Relaxed structures: Pb3SeTe2

Films of Pb3SeTe2 with (010) faces were cut to different thicknesses. Each has the bulk's composition, and bare surfaces. Indices refer to the conventional cell of the ordered crystal (C2/c). On the cubic axes of the simpler crystal in which Se and Te aren't told apart, (010) is of the type {110}. The in-plane lattice was held at the bulk's, and all atoms relaxed.

Pb3SeTe2 (C2/c), relaxed in LDA (SIESTA):
{"group": "C2/c", "cell": {"a": 7.72, "b": 13.391, "c": 7.73, "beta": 109.48}, "sites": [["Pb", "4c", 0.25, 0.25, 0], ["Pb", "8f", 0.2329, 0.0787, 0.4968], ["Se", "4e", 0, 0.0882, 0.75], ["Te", "4e", 0, 0.2569, 0.25], ["Te", "4e", 0, 0.4182, 0.75]]}

The (010) surface of Pb3SeTe2 (C2/c), 6.7 Å film, relaxed in r2SCAN (our DFT code):
12
Lattice="7.8599 0.0014 0 -2.6168 7.4077 0 0 0 17.6092" pbc="T T F"
Te 0.657 3.704 6.511
Pb 3.451 1.729 6.64
Pb 5.722 5.681 6.64
Se 5.895 0.001 6.761
Te 1.965 0 8.805
Pb -0.654 1.852 8.805
Te 4.587 3.705 8.805
Pb 1.967 5.556 8.805
Se 0.657 3.704 10.848
Pb 3.1 1.977 10.969
Pb -1.787 5.432 10.969
Te 5.895 0.001 11.098

The (010) surface of Pb3SeTe2 (C2/c), 6.7 Å film, relaxed in PBEsol (our DFT code):
12
Lattice="7.7574 0.0004 0 -2.5837 7.3038 0 0 0 17.6092" pbc="T T F"
Pb 3.381 1.721 6.631
Te 0.648 3.652 6.554
Pb 5.672 5.583 6.631
Se 5.818 0 6.789
Te 1.939 0 8.805
Pb -0.646 1.826 8.805
Te 4.526 3.652 8.804
Pb 1.941 5.478 8.805
Se 0.648 3.652 10.82
Pb 3.085 1.931 10.978
Pb -1.79 5.373 10.978
Te 5.818 0 11.055

The (010) surface of Pb3SeTe2 (C2/c), 6.7 Å film, relaxed in LDA (SIESTA):
12
Lattice="7.7295 0.0004 0 -2.5743 7.2775 0 0 0 17.6092" pbc="T T F"
Pb 3.349 1.729 6.612
Te 0.645 3.639 6.56
Pb 5.671 5.55 6.612
Se 5.797 0 6.788
Te 1.932 0 8.805
Pb -0.644 1.819 8.805
Te 4.51 3.639 8.804
Pb 1.934 5.458 8.805
Se 0.645 3.639 10.822
Te 5.797 0 11.049
Pb 3.093 1.911 10.997
Pb -1.803 5.367 10.997

The (010) surface of Pb3SeTe2 (C2/c), 13.4 Å film, relaxed in r2SCAN (our DFT code):
24
Lattice="7.8599 0.0014 0 -2.6168 7.4077 0 0 0 24.3305" pbc="T T F"
Te 0.657 3.704 6.234
Se 5.895 0.001 6.582
Pb 3.347 1.779 6.563
Pb 5.826 5.631 6.563
Pb -0.648 1.852 8.349
Pb 1.961 5.556 8.349
Te 1.965 0 8.622
Te 4.587 3.705 8.576
Te 5.895 0.001 11.003
Se 0.657 3.704 11.118
Pb 3.255 1.958 11.3
Pb 5.918 5.452 11.3
Pb -0.675 1.958 13.03
Pb 1.988 5.451 13.03
Se 4.587 3.705 13.213
Te 1.965 0 13.327
Te 5.895 0.001 15.708
Te 0.657 3.704 15.755
Pb 3.282 1.853 15.981
Pb 5.891 5.557 15.981
Se 1.965 0 17.748
Pb -0.583 1.778 17.767
Pb 1.896 5.63 17.767
Te 4.587 3.705 18.097

The (010) surface of Pb3SeTe2 (C2/c), 13.4 Å film, relaxed in PBEsol (our DFT code):
24
Lattice="7.7574 0.0004 0 -2.5837 7.3038 0 0 0 24.3305" pbc="T T F"
Te 0.648 3.652 6.332
Se 5.818 0 6.682
Pb 3.301 1.74 6.726
Pb 5.751 5.564 6.726
Pb -0.627 1.843 8.463
Pb 1.922 5.461 8.463
Te 4.526 3.652 8.734
Te 1.939 0 8.813
Te 5.818 0 10.975
Se 0.648 3.652 11.045
Pb 3.213 1.933 11.328
Pb 5.839 5.371 11.328
Pb -0.665 1.933 13.003
Pb 1.96 5.371 13.003
Se 4.526 3.652 13.286
Te 1.939 0 13.355
Te 5.818 0 15.518
Te 0.648 3.652 15.597
Pb 3.252 1.843 15.868
Pb 5.801 5.461 15.868
Se 1.939 0 17.648
Pb -0.577 1.74 17.605
Pb 1.872 5.564 17.605
Te 4.526 3.652 17.998

The (010) surface of Pb3SeTe2 (C2/c), 13.4 Å film, relaxed in LDA (SIESTA):
24
Lattice="7.7295 0.0004 0 -2.5743 7.2775 0 0 0 24.3305" pbc="T T F"
Te 0.645 3.639 6.36
Se 5.797 0 6.694
Pb 3.287 1.735 6.755
Pb 5.733 5.544 6.755
Pb -0.619 1.845 8.496
Pb 1.909 5.433 8.496
Te 4.51 3.639 8.779
Te 1.932 0 8.863
Te 5.797 0 10.967
Se 0.645 3.639 11.018
Pb 3.2 1.919 11.329
Pb 5.82 5.359 11.329
Pb -0.665 1.919 13.001
Pb 1.955 5.359 13.001
Se 4.51 3.639 13.312
Te 1.932 0 13.364
Te 5.797 0 15.467
Te 0.645 3.639 15.552
Pb 3.246 1.845 15.834
Pb 5.774 5.433 15.834
Se 1.932 0 17.637
Pb -0.578 1.734 17.576
Pb 1.868 5.543 17.576
Te 4.51 3.639 17.97

The (010) surface of Pb3SeTe2 (C2/c), 20.2 Å film, relaxed in r2SCAN (our DFT code):
36
Lattice="7.8599 0.0014 0 -2.6168 7.4077 0 0 0 31.0517" pbc="T T F"
Te 0.657 3.704 6.262
Se 5.895 0.001 6.612
Pb 3.351 1.754 6.553
Pb 5.823 5.656 6.553
Pb -0.643 1.856 8.418
Pb 1.956 5.552 8.418
Te 4.587 3.705 8.556
Te 1.965 0 8.657
Te 5.895 0.001 10.955
Se 0.657 3.704 11.041
Pb 3.244 1.999 11.16
Pb 5.929 5.41 11.16
Pb -0.68 1.943 13.118
Pb 1.993 5.465 13.118
Te 1.965 0 13.22
Se 4.587 3.705 13.267
Te 5.895 0.001 15.48
Pb 3.276 1.853 15.526
Pb -1.963 5.556 15.526
Te 0.657 3.704 15.571
Se 1.965 0 17.785
Te 4.587 3.705 17.832
Pb 7.232 1.762 17.934
Pb 1.942 5.648 17.934
Pb 3.307 1.706 19.892
Pb -1.994 5.702 19.892
Se 5.895 0.001 20.011
Te 0.657 3.704 20.097
Te 4.587 3.705 22.395
Te 1.965 0 22.496
Pb 7.195 1.849 22.634
Pb 1.979 5.561 22.634
Se 0.657 3.704 24.44
Pb 3.201 1.951 24.499
Pb -1.888 5.457 24.499
Te 5.895 0.001 24.79

The (010) surface of Pb3SeTe2 (C2/c), 20.2 Å film, relaxed in PBEsol (our DFT code):
36
Lattice="7.7574 0.0004 0 -2.5837 7.3038 0 0 0 31.0517" pbc="T T F"
Te 0.648 3.652 6.4
Se 5.818 0 6.748
Pb 3.301 1.713 6.71
Pb 5.751 5.591 6.71
Pb -0.624 1.846 8.565
Pb 1.919 5.458 8.565
Te 4.526 3.652 8.697
Te 1.939 0 8.839
Te 5.818 0 11.011
Se 0.648 3.652 11.059
Pb 3.211 1.97 11.216
Pb 5.842 5.334 11.216
Pb -0.671 1.923 13.158
Pb 1.966 5.381 13.158
Te 1.939 0 13.261
Se 4.526 3.652 13.335
Te 5.818 0 15.466
Pb 3.233 1.826 15.526
Pb -1.938 5.478 15.526
Te 0.648 3.652 15.586
Se 1.939 0 17.716
Te 4.526 3.652 17.791
Pb 7.137 1.729 17.893
Pb 1.916 5.575 17.893
Pb 3.255 1.682 19.835
Pb -1.96 5.622 19.835
Se 5.818 0 19.993
Te 0.648 3.652 20.041
Te 4.526 3.652 22.213
Te 1.939 0 22.355
Pb 7.089 1.806 22.487
Pb 1.963 5.498 22.487
Pb 3.164 1.939 24.342
Se 0.648 3.652 24.303
Pb -1.869 5.365 24.342
Te 5.818 0 24.652

The (010) surface of Pb3SeTe2 (C2/c), 20.2 Å film, relaxed in LDA (SIESTA):
36
Lattice="7.7295 0.0004 0 -2.5743 7.2775 0 0 0 31.0517" pbc="T T F"
Te 0.645 3.639 6.441
Pb 3.285 1.711 6.736
Pb 5.735 5.568 6.736
Se 5.797 0 6.773
Pb -0.617 1.846 8.609
Pb 1.908 5.432 8.609
Te 4.51 3.639 8.742
Te 1.932 0 8.883
Te 5.797 0 11.026
Se 0.645 3.639 11.061
Pb 3.201 1.954 11.225
Pb 5.819 5.324 11.225
Pb -0.668 1.911 13.172
Pb 1.959 5.367 13.172
Te 1.932 0 13.276
Se 4.51 3.639 13.352
Te 5.797 0 15.466
Pb 3.221 1.82 15.526
Pb -1.931 5.458 15.526
Te 0.645 3.639 15.586
Se 1.932 0 17.7
Te 4.51 3.639 17.776
Pb 7.111 1.728 17.879
Pb 1.909 5.55 17.879
Pb 3.241 1.685 19.826
Pb -1.951 5.592 19.826
Se 5.797 0 19.991
Te 0.645 3.639 20.025
Te 4.51 3.639 22.169
Te 1.932 0 22.31
Pb 7.06 1.793 22.443
Pb 1.96 5.485 22.443
Pb 3.157 1.929 24.316
Se 0.645 3.639 24.279
Pb -1.867 5.349 24.316
Te 5.797 0 24.61
